Relaxed structures: CaTiIr2Ge

One point defect at a time was put into CaTiIr2Ge: Ti-on-Ca antisite; Ti vacancy; Ir vacancy. The perfect cell has 25 atoms. Its lattice was held, and the atoms relaxed.

CaTiIr2Ge (I-4m2), relaxed in PBEsol:
{"group": "I-4m2", "cell": {"a": 4.025, "c": 11.214}, "sites": [["Ca", "2a", 0, 0, 0], ["Ge", "2c", 0, 0.5, 0.25], ["Ir", "4e", 0, 0, 0.3856], ["Ti", "2d", 0, 0.5, 0.75]]}

A neutral Ti-on-Ca antisite in CaTiIr2Ge (I-4m2), 25-atom cell, relaxed in r2SCAN:
{"group": "I-4", "cell": {"a": 9.058, "c": 11.257}, "sites": [["Ca", "8g", 0.0921, 0.1929, 0.2573], ["Ge", "2b", 0, 0, 0.5], ["Ge", "8g", 0.1051, 0.7091, 0.0218], ["Ir", "4f", 0, 0.5, 0.1399], ["Ir", "8g", 0.0771, 0.2205, 0.8618], ["Ir", "8g", 0.1025, 0.2221, 0.6307], ["Ti", "2a", 0, 0, 0], ["Ti", "2d", 0, 0.5, 0.75], ["Ti", "8g", 0.0975, 0.6916, 0.4994]]}

A neutral Ti-on-Ca antisite in CaTiIr2Ge (I-4m2), 25-atom cell, relaxed in PBEsol:
{"group": "I-4", "cell": {"a": 9.0, "c": 11.214}, "sites": [["Ca", "8g", 0.0906, 0.6921, 0.5087], ["Ge", "2d", 0, 0.5, 0.75], ["Ge", "8g", 0.1068, 0.2116, 0.2759], ["Ir", "4e", 0, 0, 0.3903], ["Ir", "8g", 0.0717, 0.7236, 0.1112], ["Ir", "8g", 0.104, 0.7252, 0.88], ["Ti", "2a", 0, 0, 0], ["Ti", "2c", 0, 0.5, 0.25], ["Ti", "8g", 0.0973, 0.1899, 0.7493]]}

A neutral Ti vacancy in CaTiIr2Ge (I-4m2), 25-atom cell, relaxed in r2SCAN:
{"group": "I-4", "cell": {"a": 9.058, "c": 11.257}, "sites": [["Ca", "2d", 0, 0.5, 0.75], ["Ca", "8g", 0.1036, 0.1973, 0.2386], ["Ge", "2b", 0, 0, 0.5], ["Ge", "8g", 0.0981, 0.7016, 0.9954], ["Ir", "4f", 0, 0.5, 0.1323], ["Ir", "8g", 0.1014, 0.194, 0.6398], ["Ir", "8g", 0.1065, 0.2019, 0.8698], ["Ti", "8g", 0.0973, 0.7036, 0.5065]]}

A neutral Ti vacancy in CaTiIr2Ge (I-4m2), 25-atom cell, relaxed in PBEsol:
{"group": "I-4", "cell": {"a": 9.0, "c": 11.214}, "sites": [["Ca", "2d", 0, 0.5, 0.75], ["Ca", "8g", 0.1035, 0.1983, 0.2401], ["Ge", "2b", 0, 0, 0.5], ["Ge", "8g", 0.0985, 0.7019, 0.9956], ["Ir", "4f", 0, 0.5, 0.1325], ["Ir", "8g", 0.1016, 0.1945, 0.6398], ["Ir", "8g", 0.1051, 0.2002, 0.8691], ["Ti", "8g", 0.0977, 0.703, 0.5065]]}

A neutral Ir vacancy in CaTiIr2Ge (I-4m2), 25-atom cell, relaxed in r2SCAN:
24
Lattice="-2.0255 6.0764 5.6287 -6.0764 -2.0255 5.6287 6.0764 2.0255 5.6287" pbc="T T T"
Ge 0 2.025 2.816
Ti -2.025 0.021 2.862
Ca -2.067 2.011 5.654
Ca 2.067 2.04 5.654
Ir -4.088 0.013 6.893
Ir -0.025 4.05 6.886
Ir 4.088 4.038 6.893
Ir -4.051 4.051 7.083
Ge -2.021 -0.008 8.41
Ti 0 2.025 8.419
Ge 2.021 4.059 8.41
Ti 0.105 6.091 8.392
Ti -4.051 2.005 8.491
Ge -1.97 4.07 8.474
Ir -6.176 1.999 9.956
Ir -2.009 2.009 9.961
Ir 2.009 2.042 9.961
Ir -1.926 6.103 9.956
Ca -4.051 4.051 11.227
Ca 0.02 4.061 11.256
Ca 4.031 8.091 11.256
Ir -2.001 6.078 12.515
Ti -2.131 4.036 14.021
Ge -0.056 6.057 14.102

A neutral Ir vacancy in CaTiIr2Ge (I-4m2), 25-atom cell, relaxed in PBEsol:
24
Lattice="-2.0125 6.0376 5.6071 -6.0376 -2.0125 5.6071 6.0376 2.0125 5.6071" pbc="T T T"
Ti -2.015 0.009 2.84
Ge 0 2.013 2.803
Ca -2.046 2.003 5.625
Ca 2.046 2.022 5.625
Ca 6.017 2.007 5.615
Ir -4.046 0.014 6.872
Ir -0.011 4.027 6.86
Ir 4.046 4.011 6.872
Ir -4.025 4.025 7.01
Ge -2.008 -0.013 8.402
Ti -4.022 2.003 8.447
Ti 0 2.013 8.39
Ge -1.96 4.041 8.424
Ge 2.008 4.038 8.402
Ti 0.108 6.05 8.376
Ir -6.128 1.998 9.915
Ir -1.999 2.008 9.927
Ir 1.999 2.017 9.927
Ir -1.922 6.052 9.915
Ca -4.025 4.025 11.187
Ca 0.02 4.03 11.222
Ir -2.002 6.036 12.467
Ti -2.121 4.013 13.983
Ge -0.052 6.022 14.031
